Relaxed structures: SbOI3

In SbOI3, every I atom was replaced by Cl or Br. Each began in the structure of SbOI3, and the atoms and the lattice relaxed within its symmetry.

SbOCl3 (C2/m), relaxed in r2SCAN+D3(BJ) (VASP):
{"group": "C2/m", "cell": {"a": 12.565, "b": 3.783, "c": 10.931, "beta": 118.71}, "sites": [["Cl", "4i", 0.1017, 0.5, 0.3942], ["Cl", "4i", 0.1098, 0.5, 0.9549], ["Cl", "4i", 0.1692, 0, 0.7048], ["O", "4i", 0.0992, 0, 0.1594], ["Sb", "4i", 0.1215, 0.5, 0.1949]]}

SbOCl3 (C2/m), relaxed in rev-vdW-DF2 (VASP):
{"group": "C2/m", "cell": {"a": 12.512, "b": 3.814, "c": 10.933, "beta": 118.18}, "sites": [["Cl", "4i", 0.1026, 0.5, 0.3985], ["Cl", "4i", 0.1122, 0.5, 0.954], ["Cl", "4i", 0.1655, 0, 0.7032], ["O", "4i", 0.0958, 0, 0.1548], ["Sb", "4i", 0.1226, 0.5, 0.1964]]}

SbOBr3 (C2/m), relaxed in r2SCAN+D3(BJ) (VASP):
{"group": "C2/m", "cell": {"a": 13.407, "b": 3.828, "c": 11.656, "beta": 118.92}, "sites": [["Br", "4i", 0.1019, 0.5, 0.3954], ["Br", "4i", 0.112, 0.5, 0.9554], ["Br", "4i", 0.1682, 0, 0.7037], ["O", "4i", 0.0982, 0, 0.1586], ["Sb", "4i", 0.12, 0.5, 0.1931]]}

SbOBr3 (C2/m), relaxed in rev-vdW-DF2 (VASP):
{"group": "C2/m", "cell": {"a": 13.286, "b": 3.861, "c": 11.601, "beta": 118.11}, "sites": [["Br", "4i", 0.1033, 0.5, 0.4017], ["Br", "4i", 0.1151, 0.5, 0.9535], ["Br", "4i", 0.163, 0, 0.7016], ["O", "4i", 0.0965, 0, 0.1534], ["Sb", "4i", 0.1213, 0.5, 0.1948]]}
